Tetragonal CaBeCoGe2 from first principles

The starting structure is that of CaBe2Ge2 (P4/nmm), with the Be on one of its sites replaced by Co.

Method
VASP relaxed the atoms and the lattice in PBE, with PBE PAW potentials (Be, Ca_pv, Co, Ge_d), a 520 eV cutoff, Gaussian smearing of 0.1 eV and 7×7×3 k-points along the computed cell's own vectors. The spins are collinear and spin–orbit coupling is left out, so no moment has an orbital part. An atom's moment is the part within a sphere round it, so the atoms' moments needn't add up to the cell's.

Computing times, on virtual CPUs of a shared server
Method | k-points | Work | Runs | Total CPU time
PBE (VASP) | 7×7×3 | 1 cell of 10 atoms, relaxed | 7 | 2.5 h
A total includes any relaxation, mostly from another method's geometry, and further runs for band edges, spin states, other properties or references, whose cells and meshes can differ.

The PBE formation energy is against the pure elements, each relaxed by the same method, and has no fitted corrections. In a test on known compounds, such values lay typically 0.05 eV per atom from measured enthalpies, and over 0.18 in one case of ten. It doesn't show whether the crystal is stable against other compounds.

Results
Property | Method and value
Net spin moment of the 10-atom cell | PBE gives 0.00 μB
Formation energy | PBE gives −0.316 eV/atom
Volume | PBE gives 16.06 Å³ per atom

In PBE the state given has no atom with a moment of 0.1 μB or more, and no gap or one of under 0.1 eV. Its spins started with sizes of 2.5 μB on Co. The crystal was first relaxed from a start with parallel spins, and two other patterns of signs were then tried at that geometry. Both ended with much the same moments as the first. An order that wasn't tried may lie lower. The relaxation kept the symmetry of the atoms and their starting spins. Any distortions of under 0.02 Å were then averaged out.

Structure
The crystal is tetragonal (P4/nmm). Its 10-atom cell in fractional coordinates:
a, b, c = 4.04, 4.04, 9.841 Å; α, β, γ = 90°, 90°, 90°
Be 0 0.5 0.8673
Be 0.5 0 0.1327
Ca 0.5 0 0.7455
Ca 0 0.5 0.2545
Co 0.5 0.5 0.5
Co 0 0 0.5
Ge 0.5 0.5 0
Ge 0 0 0
Ge 0.5 0 0.3725
Ge 0 0.5 0.6275

Spin moments in μB, in the same order of atoms:
PBE: 0.00 0.00 0.00 0.00 0.00 0.00 0.00 0.00 0.00 0.00